Relaxed structures: Cs2PdI2Cl4

Films of Cs2PdI2Cl4 with (100) faces were cut to different thicknesses. Each has the bulk's composition, and bare surfaces. The in-plane lattice was held at the bulk's, and all atoms relaxed.

Cs2PdI2Cl4 (I4/mmm), relaxed in HSE06:
{"group": "I4/mmm", "cell": {"a": 8.314, "c": 9.093}, "sites": [["Cl", "8h", 0.1959, 0.1959, 0], ["Cs", "4d", 0, 0.5, 0.25], ["I", "4e", 0, 0, 0.3493], ["Pd", "2a", 0, 0, 0]]}

The (100) surface of Cs2PdI2Cl4 (I4/mmm), 4.0 Å film, relaxed in HSE06:
9
Lattice="8.3137 0 0 0 9.0971 0 0 0 16.254" pbc="T T F"
Cl 2.479 4.549 6.526
Cl 5.835 4.549 6.526
I 4.157 1.375 8.127
Cs 0 2.594 8.127
Pd 4.157 4.549 8.127
Cs 0 6.503 8.127
I 4.157 7.722 8.127
Cl 2.479 4.549 9.728
Cl 5.835 4.549 9.728

The (100) surface of Cs2PdI2Cl4 (I4/mmm), 4.0 Å film, relaxed in PBEsol:
9
Lattice="8.0427 0 0 0 8.7669 0 0 0 16.254" pbc="T T F"
Cl 2.356 4.383 6.527
Cl 5.687 4.383 6.527
I 4.021 1.411 8.127
Cs 0 2.433 8.127
Pd 4.021 4.383 8.127
Cs 0 6.334 8.127
I 4.021 7.356 8.127
Cl 2.356 4.383 9.727
Cl 5.687 4.383 9.727

The (100) surface of Cs2PdI2Cl4 (I4/mmm), 4.0 Å film, relaxed in r2SCAN:
9
Lattice="8.2198 0 0 0 8.9249 0 0 0 16.254" pbc="T T F"
Cl 2.428 4.462 6.511
Cl 5.791 4.462 6.511
I 4.11 1.411 8.127
Cs 0 2.487 8.127
Pd 4.11 4.462 8.127
Cs 0 6.437 8.127
I 4.11 7.513 8.127
Cl 2.428 4.462 9.743
Cl 5.791 4.462 9.743

The (100) surface of Cs2PdI2Cl4 (I4/mmm), 8.0 Å film, relaxed in HSE06:
18
Lattice="8.3137 0 0 0 9.0971 0 0 0 20.2761" pbc="T T F"
Cl 2.498 4.549 6.763
Cl 5.815 4.549 6.763
I 4.157 1.356 7.383
I 4.157 7.741 7.383
Cs 0 2.474 8.386
Pd 4.157 4.549 8.358
Cs 0 6.623 8.386
Cl 2.509 4.549 10.002
Cl 5.805 4.549 10.002
Cl 1.648 0 10.275
Cl 6.666 0 10.275
Pd 0 0 11.919
Cs 4.157 2.074 11.89
Cs 4.157 7.023 11.89
I 0 3.192 12.893
I 0 5.905 12.893
Cl 1.658 0 13.514
Cl 6.655 0 13.514

The (100) surface of Cs2PdI2Cl4 (I4/mmm), 8.0 Å film, relaxed in PBEsol:
18
Lattice="8.0427 0 0 0 8.7669 0 0 0 20.2761" pbc="T T F"
Cl 2.363 4.383 6.689
Cl 5.68 4.383 6.689
I 4.021 1.413 7.779
I 4.021 7.354 7.779
Pd 4.021 4.383 8.276
Cs 0 2.341 8.383
Cs 0 6.426 8.383
Cl 2.392 4.383 9.918
Cl 5.651 4.383 9.918
Cl 1.629 0 10.358
Cl 6.413 0 10.358
Cs 4.021 2.042 11.893
Cs 4.021 6.725 11.893
Pd 0 0 12
I 0 2.97 12.497
I 0 5.796 12.497
Cl 1.659 0 13.587
Cl 6.384 0 13.587

The (100) surface of Cs2PdI2Cl4 (I4/mmm), 8.0 Å film, relaxed in r2SCAN:
18
Lattice="8.2198 0 0 0 8.9249 0 0 0 20.2761" pbc="T T F"
Cl 2.434 4.462 6.628
Cl 5.786 4.462 6.628
I 4.11 1.406 7.726
I 4.11 7.519 7.726
Pd 4.11 4.462 8.223
Cs 0 2.388 8.348
Cs 0 6.537 8.348
Cl 2.466 4.462 9.885
Cl 5.754 4.462 9.885
Cl 1.644 0 10.391
Cl 6.576 0 10.391
Cs 4.11 2.075 11.928
Cs 4.11 6.85 11.928
Pd 0 0 12.053
I 0 3.056 12.55
I 0 5.869 12.55
Cl 1.676 0 13.648
Cl 6.544 0 13.648

The (100) surface of Cs2PdI2Cl4 (I4/mmm), 12.1 Å film, relaxed in HSE06:
27
Lattice="8.3137 0 0 0 9.0971 0 0 0 24.2983" pbc="T T F"
Cl 2.48 4.549 6.524
Cl 5.834 4.549 6.524
I 4.157 1.366 7.494
I 4.157 7.731 7.494
Pd 4.157 4.549 8.104
Cs 0 2.442 8.198
Cs 0 6.655 8.198
Cl 2.529 4.549 9.75
Cl 5.784 4.549 9.75
Cl 1.63 0 10.511
Cl 6.684 0 10.511
Pd 0 0 12.149
Cs 4.157 2.281 12.149
I 0 3.181 12.149
I 0 5.916 12.149
Cs 4.157 6.816 12.149
Cl 1.63 0 13.787
Cl 6.684 0 13.787
Cl 2.529 4.549 14.548
Cl 5.784 4.549 14.548
Cs 0 2.442 16.101
Cs 0 6.655 16.101
Pd 4.157 4.549 16.195
I 4.157 1.366 16.804
I 4.157 7.731 16.804
Cl 2.48 4.549 17.775
Cl 5.834 4.549 17.775

The (100) surface of Cs2PdI2Cl4 (I4/mmm), 12.1 Å film, relaxed in PBEsol:
27
Lattice="8.0427 0 0 0 8.7669 0 0 0 24.2983" pbc="T T F"
Cl 2.352 4.383 6.619
Cl 5.691 4.383 6.619
I 4.021 1.414 7.841
I 4.021 7.353 7.841
Pd 4.021 4.383 8.201
Cs 0 2.315 8.295
Cs 0 6.451 8.295
Cl 2.402 4.383 9.839
Cl 5.641 4.383 9.839
Cl 1.626 0 10.515
Cl 6.417 0 10.515
Pd 0 0 12.149
Cs 4.021 2.185 12.149
I 0 2.97 12.149
I 0 5.797 12.149
Cs 4.021 6.581 12.149
Cl 1.626 0 13.783
Cl 6.417 0 13.783
Cl 2.402 4.383 14.459
Cl 5.641 4.383 14.459
Cs 0 2.315 16.003
Cs 0 6.451 16.003
Pd 4.021 4.383 16.097
I 4.021 1.414 16.458
I 4.021 7.353 16.458
Cl 2.352 4.383 17.68
Cl 5.691 4.383 17.68

The (100) surface of Cs2PdI2Cl4 (I4/mmm), 12.1 Å film, relaxed in r2SCAN:
27
Lattice="8.2198 0 0 0 8.9249 0 0 0 24.2983" pbc="T T F"
Cl 2.424 4.462 6.51
Cl 5.795 4.462 6.51
I 4.11 1.409 7.768
I 4.11 7.516 7.768
Pd 4.11 4.462 8.101
Cs 0 2.364 8.21
Cs 0 6.561 8.21
Cl 2.477 4.462 9.759
Cl 5.743 4.462 9.759
Cl 1.64 0 10.503
Cl 6.58 0 10.503
Pd 0 0 12.149
Cs 4.11 2.228 12.149
I 0 3.055 12.149
I 0 5.87 12.149
Cs 4.11 6.697 12.149
Cl 1.64 0 13.795
Cl 6.58 0 13.795
Cl 2.477 4.462 14.539
Cl 5.743 4.462 14.539
Cs 0 2.364 16.088
Cs 0 6.561 16.088
Pd 4.11 4.462 16.197
I 4.11 1.409 16.53
I 4.11 7.516 16.53
Cl 2.424 4.462 17.789
Cl 5.795 4.462 17.789

The (100) surface of Cs2PdI2Cl4 (I4/mmm), 16.1 Å film, relaxed in HSE06:
36
Lattice="8.3137 0 0 0 9.0971 0 0 0 28.3204" pbc="T T F"
Cl 2.487 4.549 6.509
Cl 5.827 4.549 6.509
I 4.157 1.362 7.338
I 4.157 7.735 7.338
Pd 4.157 4.549 8.094
Cs 0 2.45 8.165
Cs 0 6.647 8.165
Cl 2.522 4.549 9.739
Cl 5.792 4.549 9.739
Cl 1.643 0 10.291
Cl 6.671 0 10.291
Pd 0 0 11.923
Cs 4.157 2.258 11.993
Cs 4.157 6.839 11.993
I 0 3.182 12.253
I 0 5.915 12.253
Cl 1.62 0 13.554
Cl 6.694 0 13.554
Cl 2.537 4.549 14.766
Cl 5.777 4.549 14.766
I 4.157 1.367 16.067
I 4.157 7.73 16.067
Cs 0 2.291 16.327
Cs 0 6.806 16.327
Pd 4.157 4.549 16.398
Cl 2.514 4.549 18.029
Cl 5.8 4.549 18.029
Cl 1.635 0 18.581
Cl 6.679 0 18.581
Pd 0 0 20.227
Cs 4.157 2.099 20.155
Cs 4.157 6.998 20.155
I 0 3.186 20.982
I 0 5.911 20.982
Cl 1.67 0 21.811
Cl 6.644 0 21.811

The (100) surface of Cs2PdI2Cl4 (I4/mmm), 16.1 Å film, relaxed in PBEsol:
36
Lattice="8.0427 0 0 0 8.7669 0 0 0 28.3204" pbc="T T F"
Cl 2.358 4.383 6.643
Cl 5.685 4.383 6.643
I 4.021 1.413 7.799
I 4.021 7.354 7.799
Pd 4.021 4.383 8.227
Cs 0 2.323 8.32
Cs 0 6.444 8.32
Cl 2.395 4.383 9.865
Cl 5.648 4.383 9.865
Cl 1.637 0 10.423
Cl 6.406 0 10.423
Pd 0 0 12.048
Cs 4.021 2.18 12.084
Cs 4.021 6.587 12.084
I 0 2.968 12.277
I 0 5.799 12.277
Cl 1.615 0 13.681
Cl 6.427 0 13.681
Cl 2.406 4.383 14.64
Cl 5.637 4.383 14.64
I 4.021 1.415 16.043
I 4.021 7.352 16.043
Cs 0 2.204 16.236
Cs 0 6.563 16.236
Pd 4.021 4.383 16.273
Cl 2.384 4.383 17.898
Cl 5.658 4.383 17.898
Cl 1.627 0 18.455
Cl 6.416 0 18.455
Cs 4.021 2.06 20
Cs 4.021 6.706 20
Pd 0 0 20.093
I 0 2.97 20.521
I 0 5.797 20.521
Cl 1.664 0 21.678
Cl 6.379 0 21.678

The (100) surface of Cs2PdI2Cl4 (I4/mmm), 16.1 Å film, relaxed in r2SCAN:
36
Lattice="8.2198 0 0 0 8.9249 0 0 0 28.3204" pbc="T T F"
Cl 2.428 4.462 6.489
Cl 5.792 4.462 6.489
I 4.11 1.407 7.686
I 4.11 7.517 7.686
Pd 4.11 4.462 8.081
Cs 0 2.369 8.192
Cs 0 6.556 8.192
Cl 2.471 4.462 9.739
Cl 5.748 4.462 9.739
Cl 1.649 0 10.387
Cl 6.571 0 10.387
Pd 0 0 12.028
Cs 4.11 2.223 12.046
Cs 4.11 6.702 12.046
I 0 3.054 12.209
I 0 5.871 12.209
Cl 1.631 0 13.671
Cl 6.589 0 13.671
Cl 2.479 4.462 14.65
Cl 5.741 4.462 14.65
I 4.11 1.408 16.111
I 4.11 7.517 16.111
Cs 0 2.24 16.275
Pd 4.11 4.462 16.292
Cs 0 6.685 16.275
Cl 2.461 4.462 17.933
Cl 5.759 4.462 17.933
Cl 1.639 0 18.581
Cl 6.581 0 18.581
Cs 4.11 2.093 20.128
Cs 4.11 6.832 20.128
Pd 0 0 20.239
I 0 3.055 20.634
I 0 5.87 20.634
Cl 1.682 0 21.832
Cl 6.538 0 21.832
